Relaxed structures: Ca3V2O8

In Ca3V2O8, one V atom in 8 was replaced by Ge or Hf. All runs used one cell of 52 atoms, in which the atoms and the lattice relaxed.

Ge substituting for V in Ca3V2O8 (C2/m), 1 in 8, spin-polarized, relaxed in HSE06:
52
Lattice="-3.0149 5.5282 6.0332 -3.0149 -5.5282 6.0332 10.052 0 0.5002" pbc="T T T"
Ca 0.094 0 0.062
O 6.646 0 0.737
Ge 3.292 0 1.602
O 4.056 -1.504 1.941
O 4.056 1.504 1.941
O 1.611 0 2.051
O 9.064 -1.343 2.219
O 9.064 1.343 2.219
Ca 7.099 0 2.932
Ca -0.051 0 3.593
Ca 4.961 -2.764 3.824
Ca 4.961 2.764 3.824
O 0.353 -2.874 4.346
O -2.011 -1.348 4.302
O -2.011 1.348 4.302
O 0.353 2.874 4.346
O 2.99 -1.414 4.526
O 5.385 0 4.548
O 2.99 1.414 4.526
V -1.293 -2.799 4.854
V -1.293 2.799 4.854
V 3.749 0 5.098
O 0.39 0 5.788
O 5.323 -2.733 6.051
O 5.323 2.733 6.051
Ca 2.115 -2.733 6.324
Ca 2.115 2.733 6.324
O -1.418 -2.837 6.507
Ca 7.042 0 6.506
O -1.418 2.837 6.507
O 3.651 0 6.756
V 0.298 0 7.445
V 5.308 -2.75 7.708
V 5.308 2.75 7.708
O 1.058 -1.408 8.016
O -1.348 0 7.974
O 1.058 1.408 8.016
O 3.683 -2.722 8.283
O 6.089 -1.334 8.251
O 6.089 1.334 8.251
O 3.683 2.722 8.283
Ca -0.957 -2.761 8.712
Ca -0.957 2.761 8.712
Ca 4.03 0 8.979
Ca -3.074 0 9.542
O -5.079 -1.328 10.306
O -5.079 1.328 10.306
O -0.032 -1.425 10.581
O 2.353 0 10.607
O -0.032 1.425 10.581
V 0.721 0 11.144
O -2.716 0 11.83

Ge substituting for V in Ca3V2O8 (C2/m), 1 in 8, spin-polarized, relaxed in PBEsol:
52
Lattice="-3.0103 5.4866 6.033 -3.0103 -5.4866 6.033 9.9175 0 0.4404" pbc="T T T"
Ca 9.887 0 0.46
O 6.567 0 0.679
Ge 3.233 0 1.478
O 1.534 0 1.904
O 3.967 -1.503 2.001
O 3.967 1.503 2.001
O 8.963 -1.323 2.189
O 8.963 1.323 2.189
Ca 6.963 0 2.881
Ca -0.026 0 3.54
Ca 4.906 -2.738 3.787
Ca 4.906 2.738 3.787
O -2.08 -1.328 4.209
O -2.08 1.328 4.209
O 0.339 -2.782 4.36
O 0.339 2.782 4.36
O 2.861 -1.418 4.481
O 5.274 0 4.48
O 2.861 1.418 4.481
V -1.326 -2.724 4.849
V -1.326 2.724 4.849
V 3.651 0 5.048
O 0.039 0 5.773
O 5.222 -2.744 5.99
O 5.222 2.744 5.99
Ca -2.73 0 6.116
Ca 2.049 -2.813 6.275
Ca 2.049 2.813 6.275
O -1.504 -2.616 6.513
O -1.504 2.616 6.513
O 3.532 0 6.721
V 0.235 0 7.443
V 5.216 -2.72 7.665
V 5.216 2.72 7.665
O 1.048 -1.417 7.936
O 1.048 1.417 7.936
O -1.358 0 8.134
O 3.578 -2.696 8.23
O 5.998 -1.302 8.229
O 5.998 1.302 8.229
O 3.578 2.696 8.23
Ca -1.03 -2.717 8.687
Ca -1.03 2.717 8.687
Ca 3.973 0 8.91
Ca -3.08 0 9.687
O -5.071 -1.307 10.346
O -5.071 1.307 10.346
O -0.067 -1.439 10.482
O 2.302 0 10.539
O -0.067 1.439 10.482
V 0.659 0 11.067
O -2.459 0 11.812

Ge substituting for V in Ca3V2O8 (C2/m), 1 in 8, spin-polarized, relaxed in r2SCAN:
52
Lattice="-3.0393 5.5074 6.0907 -3.0393 -5.5074 6.0907 9.9127 0 0.3946" pbc="T T T"
Ca 0.088 0 0.053
O 6.526 0 0.661
Ge 3.242 0 1.556
O 4.01 -1.502 1.922
O 4.01 1.502 1.922
O 1.567 0 2.027
O 8.96 -1.327 2.161
O 8.96 1.327 2.161
Ca 6.945 0 2.856
Ca -0.054 0 3.614
Ca 4.889 -2.753 3.801
Ca 4.889 2.753 3.801
O -2.068 -1.332 4.308
O -2.068 1.332 4.308
O 0.308 -2.862 4.382
O 0.308 2.862 4.382
O 2.862 -1.418 4.475
O 5.266 0 4.509
O 2.862 1.418 4.475
V -1.352 -2.785 4.878
V -1.352 2.785 4.878
V 3.623 0 5.058
O 0.323 0 5.814
O 5.18 -2.716 6.027
O 5.18 2.716 6.027
Ca -3.016 0 6.076
Ca 2.026 -2.727 6.318
Ca 2.026 2.727 6.318
O -1.506 -2.813 6.546
O -1.506 2.813 6.546
O 3.516 0 6.732
V 0.242 0 7.489
V 5.179 -2.737 7.702
V 5.179 2.737 7.702
O -1.407 0 8.028
O 1.011 -1.412 8.065
O 1.011 1.412 8.065
O 3.551 -2.712 8.283
O 5.966 -1.32 8.257
O 5.966 1.32 8.257
O 3.551 2.712 8.283
Ca -1.072 -2.752 8.745
Ca -1.072 2.752 8.745
Ca 3.848 0 8.956
Ca -3.092 0 9.658
O -5.164 -1.319 10.375
O -5.164 1.319 10.375
O -0.177 -1.428 10.586
O 2.217 0 10.645
O -0.177 1.428 10.586
V 0.572 0 11.168
O -2.796 0 11.925

Hf substituting for V in Ca3V2O8 (C2/m), 1 in 8, spin-polarized, relaxed in HSE06:
52
Lattice="-2.898 5.5609 5.9863 -2.898 -5.5609 5.9863 10.3012 0 0.8105" pbc="T T T"
Ca 0.471 0 0.245
O 6.659 0 0.956
Hf 3.535 0 1.594
O 4.372 -1.618 2.169
O 4.372 1.618 2.169
O 1.739 0 2.312
O 9.272 -1.335 2.447
O 9.272 1.335 2.447
Ca 7.33 0 3.107
Ca -0.044 0 3.668
Ca 5.119 -2.887 4.041
Ca 5.119 2.887 4.041
O 0.386 -3.019 4.078
O 0.386 3.019 4.078
O -1.838 -1.408 4.444
O -1.838 1.408 4.444
O 3.303 -1.41 4.712
O 3.303 1.41 4.712
V -1.14 -2.93 4.821
O 5.713 0 4.798
V -1.14 2.93 4.821
V 4.051 0 5.291
O 0.707 0 5.772
O 5.359 -2.775 6.308
O 5.359 2.775 6.308
O -1.055 -3.201 6.489
O -1.055 3.201 6.489
Ca 2.702 -2.65 6.645
Ca 2.702 2.65 6.645
Ca 7.315 0 6.678
O 3.902 0 6.964
V 0.529 0 7.419
V 5.628 -2.775 7.948
O -1.14 0 7.866
V 5.628 2.775 7.948
O 1.267 -1.39 8.06
O 1.267 1.39 8.06
O 6.452 -1.349 8.375
O 6.452 1.349 8.375
O 4.06 -2.693 8.648
O 4.06 2.693 8.648
Ca -0.625 -2.773 8.74
Ca -0.625 2.773 8.74
Ca 4.406 0 9.225
Ca -2.889 0 9.317
O 2.542 0 10.613
O 0.202 -1.437 10.722
O 0.202 1.437 10.722
O 5.34 -1.337 11.02
O 5.34 1.337 11.02
V 0.957 0 11.249
O -2.755 0 11.586

Hf substituting for V in Ca3V2O8 (C2/m), 1 in 8, spin-polarized, relaxed in PBEsol:
52
Lattice="-3.0108 5.5437 6.0142 -3.0108 -5.5437 6.0142 10.0396 0 0.4988" pbc="T T T"
Ca 0.005 0 0.065
O 6.549 0 0.791
Hf 3.341 0 1.435
O 1.471 0 1.957
O 4.159 -1.638 2.057
O 4.159 1.638 2.057
O 8.957 -1.332 2.234
O 8.957 1.332 2.234
Ca 7.067 0 2.964
Ca -0.079 0 3.554
Ca 4.978 -2.862 3.829
Ca 4.978 2.862 3.829
O 0.359 -2.807 4.282
O -2.04 -1.352 4.325
O -2.04 1.352 4.325
O 0.359 2.807 4.282
O 2.992 -1.42 4.468
O 2.992 1.42 4.468
O 5.412 0 4.583
V -1.279 -2.811 4.841
V -1.279 2.811 4.841
V 3.753 0 5.063
O 0.456 0 5.723
O 5.29 -2.724 6.03
O 5.29 2.724 6.03
Ca 2.12 -2.658 6.307
Ca 2.12 2.658 6.307
O -1.326 -2.891 6.517
Ca 7.007 0 6.482
O -1.326 2.891 6.517
O 3.584 0 6.734
V 0.285 0 7.394
V 5.279 -2.727 7.702
V 5.279 2.727 7.702
O -1.373 0 7.908
O 1.052 -1.39 8.012
O 1.052 1.39 8.012
O 6.118 -1.326 8.226
O 6.118 1.326 8.226
O 3.654 -2.571 8.269
O 3.654 2.571 8.269
Ca -0.933 -2.711 8.715
Ca -0.933 2.711 8.715
Ca 4.017 0 8.95
Ca -3.098 0 9.487
O -5.087 -1.326 10.27
O -5.087 1.326 10.27
O -0.026 -1.458 10.557
O 2.33 0 10.623
O -0.026 1.458 10.557
V 0.671 0 11.143
O -2.447 0 11.555

Hf substituting for V in Ca3V2O8 (C2/m), 1 in 8, spin-polarized, relaxed in r2SCAN:
52
Lattice="-2.9497 5.5486 6.0611 -2.9497 -5.5486 6.0611 10.0588 0 0.6142" pbc="T T T"
Ca 0.403 0 0.181
O 6.394 0 0.845
Hf 3.473 0 1.503
O 4.264 -1.633 2.113
O 4.264 1.633 2.113
O 1.683 0 2.246
O 9.064 -1.315 2.322
O 9.064 1.315 2.322
Ca 7.09 0 3.014
Ca -0.057 0 3.663
Ca 4.986 -2.884 3.977
Ca 4.986 2.884 3.977
O 0.332 -2.941 4.162
O 0.332 2.941 4.162
O -1.949 -1.377 4.423
O -1.949 1.377 4.423
O 3.081 -1.427 4.601
O 3.081 1.427 4.601
O 5.484 0 4.709
V -1.238 -2.893 4.842
V -1.238 2.893 4.842
V 3.816 0 5.188
O 0.614 0 5.802
O 5.121 -2.765 6.229
O 5.121 2.765 6.229
O -1.225 -3.142 6.53
O -1.225 3.142 6.53
Ca 2.474 -2.63 6.563
Ca 7.07 0 6.599
Ca 2.474 2.63 6.563
O 3.65 0 6.874
V 0.416 0 7.466
V 5.386 -2.765 7.887
O -1.266 0 7.894
V 5.386 2.765 7.887
O 1.155 -1.391 8.121
O 1.155 1.391 8.121
O 6.225 -1.34 8.324
O 6.225 1.34 8.324
O 3.812 -2.656 8.576
O 3.812 2.656 8.576
Ca -0.804 -2.807 8.772
Ca -0.804 2.807 8.772
Ca 4.085 0 9.127
Ca -2.935 0 9.462
O -0.039 -1.432 10.695
O 2.33 0 10.708
O -0.039 1.432 10.695
O 4.979 -1.342 10.892
O 4.979 1.342 10.892
V 0.701 0 11.274
O -2.984 0 11.702
